Relaxed structures: Pd8PI

In Pd8PI, every Pd atom was replaced by Ni or Pt. Each began in the structure of Pd8PI, and the atoms and the lattice relaxed within its symmetry.

Ni8PI (P-4), held on the lattice of Pd8PI, spin-polarized, relaxed in PBE:
{"group": "P-4", "cell": {"a": 5.304, "c": 5.892}, "sites": [["I", "1a", 0, 0, 0], ["Ni", "4h", 0.1288, 0.7111, 0.4227], ["Ni", "4h", 0.311, 0.3598, 0.1837], ["P", "1d", 0.5, 0.5, 0.5]]}
